Crystal record: AuNiPd2 (P3m1)

AuNiPd2 was modelled from AgCuIn2 (P3m1; itself made from Ag by substitution) by replacing Cu by Ni, then replacing Ag by Au, then replacing In by Pd.

Structure relaxed by PBEsol in the program VASP. Also run on that structure: LDA (GPAW). Relaxed separately: the machine-learned potential PET-OMat-S.

Computing times, on virtual CPUs of a shared Intel Xeon server
Method | k-points | One run
PBEsol (VASP) | 14×14×5 | not given
LDA (GPAW) | 14×14×5 | 7.9 min on 2 CPUs
PET-OMat-S | n/a | under 1 s on 1 CPU
One run is the wall time to compute the 4-atom cell from scratch, at fixed geometry with those k-points, plus any analysis of its bands, orbitals and charges, which differs between methods.

The cell's proportions changed by 26% as it relaxed. The Fermi velocity is from interpolated bands, which at times puts it 10 to 20% too low. The density of states is a broadened average over interpolated bands, and can be 20% or more from the value at the Fermi level itself. Bulk AuNiPd2 was computed with parallel spins. At its relaxed geometry under PBEsol, the lower of two antiparallel starts ends within 15 meV per magnetic atom, so the true order is left open.

{"space_group": "P3m1 (No. 156)", "abc_angstrom": [2.752, 2.752, 8.732], "angles": [90, 90, 120], "sites": [["Ni", "1a", 0, 0, 0.008], ["Au", "1c", 0.6667, 0.3333, 0.7637], ["Pd", "1a", 0, 0, 0.4937], ["Pd", "1b", 0.3333, 0.6667, 0.2347]]}

At 0 K, PET-OMat-S finds no imaginary vibration in a supercell of 64 atoms. In PBEsol it is unstable against its elements.

Property | PBEsol | PET-OMat-S | LDA
Formation energy (eV/atom) | 0.069 | 0.049 | n/a
Spin moment per atom (μB) | 0.30 | n/a | 0.28
Volume per atom (Å³) | 14.32 | 15.01 | n/a
Bulk modulus (GPa) | n/a | 161 | n/a
Density of states at E_F (states/eV per atom) | 1.37 | n/a | 1.50
Mean Fermi velocity (10⁵ m/s) | 2.4 | n/a | 2.2

It has no band gap in PBEsol, and the states at the Fermi level are mainly Pd d and Ni d. r2SCAN+rVV10 in the program VASP has no result, as its cell changes shape by over a third as it relaxes.